Relaxed structures: CoV

The outermost plane of Co on both faces of a (110) film of CoV was replaced by Fe, Cu or Ru. The film has 10 atoms in its cell. They relaxed, at the in-plane lattice that an earlier step gave it.

A (110) film of CoV, about 10 Å thick, spin-polarized, relaxed in PBEsol:
10
Lattice="2.8578 0 0 0 4.0416 0 0 0 21.085" pbc="T T F"
V 0 2.021 6.433
Co 1.429 0 6.734
V 0 0 8.53
Co 1.429 2.021 8.489
Co 1.429 0 10.542
V 0 2.021 10.542
V 0 0 12.555
Co 1.429 2.021 12.596
Co 1.429 0 14.351
V 0 2.021 14.652

A (110) film of CoV, about 10 Å thick, with Fe for the outermost Co, spin-polarized, relaxed in PBEsol (doubtful):
10
Lattice="2.8578 0 0 0 4.0416 0 0 0 21.2188" pbc="T T F"
V 0 2.021 6.518
Fe 1.429 0 6.794
V 0 0 8.563
Co 1.429 2.021 8.59
Co 1.429 0 10.609
V 0 2.021 10.609
Co 1.429 2.021 12.629
V 0 0 12.655
Fe 1.429 0 14.425
V 0 2.021 14.7

A (110) film of CoV, about 10 Å thick, with Cu for the outermost Co, spin-polarized, relaxed in PBEsol:
10
Lattice="2.8578 0 0 0 4.0416 0 0 0 21.2188" pbc="T T F"
Cu 1.429 0 6.198
V 0 2.021 6.883
V 0 0 8.422
Co 1.429 2.021 8.806
Co 1.429 0 10.609
V 0 2.021 10.609
Co 1.429 2.021 12.413
V 0 0 12.797
V 0 2.021 14.336
Cu 1.429 0 15.021

A (110) film of CoV, about 10 Å thick, with Ru for the outermost Co, spin-polarized, relaxed in PBEsol:
10
Lattice="2.8578 0 0 0 4.0416 0 0 0 21.2188" pbc="T T F"
V 0 2.021 6.403
Ru 1.429 0 6.639
V 0 0 8.609
Co 1.429 2.021 8.555
Co 1.429 0 10.609
V 0 2.021 10.609
V 0 0 12.61
Co 1.429 2.021 12.664
Ru 1.429 0 14.58
V 0 2.021 14.816
